Relaxed structures: ScIrSn

In ScIrSn, one Sc atom in 8 was replaced by Ti or Zr. All runs used one cell of 24 atoms, in which the atoms and the lattice relaxed.

ScIrSn (P4/nmm), relaxed in r2SCAN:
{"group": "P4/nmm", "origin": 2, "cell": {"a": 4.255, "c": 6.662}, "sites": [["Ir", "2a", 0.25, 0.75, 0], ["Sc", "2c", 0.25, 0.25, 0.2749], ["Sn", "2c", 0.25, 0.25, 0.7368]]}

ScIrSn (P4/nmm), relaxed in PBEsol:
{"group": "P4/nmm", "origin": 2, "cell": {"a": 4.21, "c": 6.636}, "sites": [["Ir", "2a", 0.25, 0.75, 0], ["Sc", "2c", 0.25, 0.25, 0.2763], ["Sn", "2c", 0.25, 0.25, 0.7339]]}

ScIrSn (P4/nmm), relaxed in HSE06:
{"group": "P4/nmm", "origin": 2, "cell": {"a": 4.241, "c": 6.658}, "sites": [["Ir", "2a", 0.25, 0.75, 0], ["Sc", "2c", 0.25, 0.25, 0.2753], ["Sn", "2c", 0.25, 0.25, 0.7383]]}

ScIrSn (P4/nmm), relaxed in HSEsol:
{"group": "P4/nmm", "origin": 2, "cell": {"a": 4.203, "c": 6.615}, "sites": [["Ir", "2a", 0.25, 0.75, 0], ["Sc", "2c", 0.25, 0.25, 0.2765], ["Sn", "2c", 0.25, 0.25, 0.738]]}

Ti substituting for Sc in ScIrSn (P4/nmm), 1 in 8, relaxed in r2SCAN:
{"group": "I4mm", "cell": {"a": 8.468, "c": 13.283}, "sites": [["Ir", "8d", 0, 0.2458, 0.0023], ["Ir", "8d", 0, 0.2489, 0.4996], ["Sc", "2a", 0, 0, 0.6385], ["Sc", "4b", 0, 0.5, 0.1382], ["Sc", "8c", 0.2498, 0.2498, 0.8619], ["Sn", "2a", 0, 0, 0.3619], ["Sn", "2a", 0, 0, 0.866], ["Sn", "4b", 0, 0.5, 0.3691], ["Sn", "8c", 0.2493, 0.2493, 0.1336], ["Ti", "2a", 0, 0, 0.1295]]}

Ti substituting for Sc in ScIrSn (P4/nmm), 1 in 8, relaxed in PBEsol:
{"group": "I4mm", "cell": {"a": 8.378, "c": 13.235}, "sites": [["Ir", "8d", 0, 0.2459, 0.0021], ["Ir", "8d", 0, 0.249, 0.4995], ["Sc", "2a", 0, 0, 0.6389], ["Sc", "4b", 0, 0.5, 0.1388], ["Sc", "8c", 0.2498, 0.2498, 0.8613], ["Sn", "2a", 0, 0, 0.3606], ["Sn", "2a", 0, 0, 0.8644], ["Sn", "4b", 0, 0.5, 0.3677], ["Sn", "8c", 0.249, 0.249, 0.1351], ["Ti", "2a", 0, 0, 0.1311]]}

Ti substituting for Sc in ScIrSn (P4/nmm), 1 in 8, relaxed in HSE06:
{"group": "I4mm", "cell": {"a": 8.438, "c": 13.275}, "sites": [["Ir", "8d", 0, 0.2455, 0.0024], ["Ir", "8d", 0, 0.2491, 0.4996], ["Sc", "2a", 0, 0, 0.6386], ["Sc", "4b", 0, 0.5, 0.1386], ["Sc", "8c", 0.2498, 0.2498, 0.8617], ["Sn", "2a", 0, 0, 0.3628], ["Sn", "2a", 0, 0, 0.8663], ["Sn", "4b", 0, 0.5, 0.3699], ["Sn", "8c", 0.2496, 0.2496, 0.133], ["Ti", "2a", 0, 0, 0.1285]]}

Ti substituting for Sc in ScIrSn (P4/nmm), 1 in 8, relaxed in HSEsol:
{"group": "I4mm", "cell": {"a": 8.363, "c": 13.187}, "sites": [["Ir", "8d", 0, 0.2456, 0.0024], ["Ir", "8d", 0, 0.2493, 0.4996], ["Sc", "2a", 0, 0, 0.639], ["Sc", "4b", 0, 0.5, 0.1393], ["Sc", "8c", 0.2498, 0.2498, 0.8611], ["Sn", "2a", 0, 0, 0.3627], ["Sn", "2a", 0, 0, 0.8661], ["Sn", "4b", 0, 0.5, 0.3697], ["Sn", "8c", 0.2497, 0.2497, 0.1332], ["Ti", "2a", 0, 0, 0.1294]]}

Zr substituting for Sc in ScIrSn (P4/nmm), 1 in 8, relaxed in r2SCAN:
{"group": "I4mm", "cell": {"a": 8.491, "c": 13.353}, "sites": [["Ir", "8d", 0, 0.2486, 0.0004], ["Ir", "8d", 0, 0.2507, 0.4998], ["Sc", "2a", 0, 0, 0.6378], ["Sc", "4b", 0, 0.5, 0.1379], ["Sc", "8c", 0.2498, 0.2498, 0.3616], ["Sn", "2a", 0, 0, 0.3685], ["Sn", "2a", 0, 0, 0.8669], ["Sn", "4b", 0, 0.5, 0.368], ["Sn", "8c", 0.2488, 0.2488, 0.6319], ["Zr", "2a", 0, 0, 0.14]]}

Zr substituting for Sc in ScIrSn (P4/nmm), 1 in 8, relaxed in PBEsol:
{"group": "I4mm", "cell": {"a": 8.401, "c": 13.307}, "sites": [["Ir", "8d", 0, 0.2487, 0.0003], ["Ir", "8d", 0, 0.2508, 0.4998], ["Sc", "2a", 0, 0, 0.6383], ["Sc", "4b", 0, 0.5, 0.1387], ["Sc", "8c", 0.2498, 0.2498, 0.3609], ["Sn", "2a", 0, 0, 0.3674], ["Sn", "2a", 0, 0, 0.8656], ["Sn", "4b", 0, 0.5, 0.3666], ["Sn", "8c", 0.2489, 0.2489, 0.6333], ["Zr", "2a", 0, 0, 0.1409]]}

Zr substituting for Sc in ScIrSn (P4/nmm), 1 in 8, relaxed in HSE06:
{"group": "I4mm", "cell": {"a": 8.461, "c": 13.347}, "sites": [["Ir", "8d", 0, 0.2484, 0.0005], ["Ir", "8d", 0, 0.2507, 0.4999], ["Sc", "2a", 0, 0, 0.6379], ["Sc", "4b", 0, 0.5, 0.1384], ["Sc", "8c", 0.2498, 0.2498, 0.3613], ["Sn", "2a", 0, 0, 0.3692], ["Sn", "2a", 0, 0, 0.8674], ["Sn", "4b", 0, 0.5, 0.3688], ["Sn", "8c", 0.2488, 0.2488, 0.6312], ["Zr", "2a", 0, 0, 0.14]]}

Zr substituting for Sc in ScIrSn (P4/nmm), 1 in 8, relaxed in HSEsol:
{"group": "I4mm", "cell": {"a": 8.384, "c": 13.264}, "sites": [["Ir", "8d", 0, 0.2485, 0.0004], ["Ir", "8d", 0, 0.2507, 0.4999], ["Sc", "2a", 0, 0, 0.6384], ["Sc", "4b", 0, 0.5, 0.1389], ["Sc", "8c", 0.2498, 0.2498, 0.3607], ["Sn", "2a", 0, 0, 0.3691], ["Sn", "2a", 0, 0, 0.8673], ["Sn", "4b", 0, 0.5, 0.3687], ["Sn", "8c", 0.2489, 0.2489, 0.6313], ["Zr", "2a", 0, 0, 0.1409]]}
